Relaxed structures: TaNbCo3Cu3

The amount of Mn in TaNbCo3Cu3 was varied, by putting it in place of one Cu atom in cells of 24 and 16 atoms. In each cell the atoms and the lattice relaxed.

Mn substituting for Cu in TaNbCo3Cu3 (P-6m2), 16.7% Mn, relaxed in r2SCAN:
16
Lattice="0 0.0474 -5.2322 0 4.5075 -2.6572 8.359 0 0" pbc="T T T"
Co 0.048 3.819 -6.615
Co 4.131 3.819 -6.615
Nb 2.09 3.05 -5.283
Nb 6.269 3.06 -5.301
Co 0.005 1.48 -5.238
Co 4.175 1.48 -5.238
Cu 2.09 0.77 -3.997
Cu 6.269 0.763 -4.023
Co 0.005 3.796 -3.901
Co 4.175 3.796 -3.901
Cu 2.09 3.076 -2.665
Cu 6.269 3.103 -2.673
Ta 4.236 1.489 -2.579
Ta 8.302 1.489 -2.579
Mn 6.269 0.753 -1.304
Cu 2.09 0.695 -1.205

Mn substituting for Cu in TaNbCo3Cu3 (P-6m2), 16.7% Mn, relaxed in PBEsol:
16
Lattice="0 0.0478 -5.21 0 4.4881 -2.6464 8.3278 0 0" pbc="T T T"
Co 0.043 3.803 -6.587
Co 4.121 3.803 -6.587
Nb 2.082 3.035 -5.257
Nb 6.246 3.048 -5.28
Co 0.005 1.475 -5.216
Co 4.159 1.475 -5.216
Cu 2.082 0.766 -3.976
Cu 6.246 0.764 -4.007
Co 0.005 3.78 -3.886
Co 4.159 3.78 -3.886
Cu 2.082 3.06 -2.651
Cu 6.246 3.089 -2.665
Ta 4.216 1.482 -2.567
Ta 8.276 1.482 -2.567
Mn 6.246 0.752 -1.302
Cu 2.082 0.693 -1.201
